Relaxed structures: AgSeO3

In AgSeO3, every Ag atom was replaced by Cu or Au. Each began in the structure of AgSeO3, and the atoms and the lattice relaxed within its symmetry.

CuSeO3 (P21/m), spin-polarized, unstable to distortion according to a learned potential, relaxed in PBEsol:
{"group": "P2_1/m", "cell": {"a": 5.065, "b": 7.376, "c": 6.091, "beta": 99.09}, "sites": [["Cu", "2a", 0, 0, 0], ["Cu", "2e", 0.4839, 0.75, 0.275], ["O", "2e", 0.1416, 0.25, 0.5404], ["O", "2e", 0.3349, 0.25, 0.9971], ["O", "4f", 0.2321, 0.5484, 0.282], ["O", "4f", 0.25, 0.5731, 0.778], ["Se", "2c", 0, 0, 0.5], ["Se", "2e", 0.4888, 0.75, 0.7455]]}

CuSeO3 (P21/m), spin-polarized, unstable to distortion according to a learned potential, relaxed in r2SCAN (doubtful):
{"group": "P2_1/m", "cell": {"a": 5.071, "b": 7.434, "c": 6.193, "beta": 100.07}, "sites": [["Cu", "2a", 0, 0, 0], ["Cu", "2e", 0.476, 0.75, 0.268], ["O", "2e", 0.1444, 0.25, 0.5356], ["O", "2e", 0.3275, 0.25, 0.9996], ["O", "4f", 0.2299, 0.5539, 0.2769], ["O", "4f", 0.2535, 0.5743, 0.788], ["Se", "2c", 0, 0, 0.5], ["Se", "2e", 0.4791, 0.75, 0.7538]]}

AuSeO3 (P21/m), unstable to distortion according to a learned potential, relaxed in PBEsol:
{"group": "P2_1/m", "cell": {"a": 5.809, "b": 7.029, "c": 6.737, "beta": 102.11}, "sites": [["Au", "2a", 0, 0, 0], ["Au", "2e", 0.3747, 0.75, 0.1394], ["O", "2e", 0.1047, 0.25, 0.5092], ["O", "2e", 0.3953, 0.25, 0.0596], ["O", "4f", 0.1696, 0.537, 0.2923], ["O", "4f", 0.2919, 0.5545, 0.6978], ["Se", "2c", 0, 0, 0.5], ["Se", "2e", 0.4825, 0.75, 0.6871]]}

CuSeO3 (P21/m), held on the lattice of AgSeO3, spin-polarized, relaxed in PBEsol:
{"group": "P2_1/m", "cell": {"a": 5.215, "b": 7.054, "c": 6.745, "beta": 101.6}, "sites": [["Cu", "2a", 0, 0, 0], ["Cu", "2e", 0.4432, 0.75, 0.2232], ["O", "2e", 0.139, 0.25, 0.5352], ["O", "2e", 0.3464, 0.25, 0.0052], ["O", "4f", 0.2025, 0.5485, 0.2644], ["O", "4f", 0.2808, 0.5642, 0.7482], ["Se", "2c", 0, 0, 0.5], ["Se", "2e", 0.4875, 0.25, 0.2575]]}

CuSeO3 (P21/m), held on the lattice of AgSeO3, spin-polarized, relaxed in r2SCAN (doubtful):
{"group": "P2_1/m", "cell": {"a": 5.318, "b": 7.046, "c": 6.798, "beta": 102.1}, "sites": [["Cu", "2a", 0, 0, 0], ["Cu", "2e", 0.4542, 0.75, 0.2464], ["O", "2e", 0.1636, 0.25, 0.5419], ["O", "2e", 0.3508, 0.25, 0.0038], ["O", "4f", 0.2134, 0.5515, 0.2592], ["O", "4f", 0.2603, 0.5668, 0.7713], ["Se", "2c", 0, 0, 0.5], ["Se", "2e", 0.4828, 0.75, 0.7574]]}
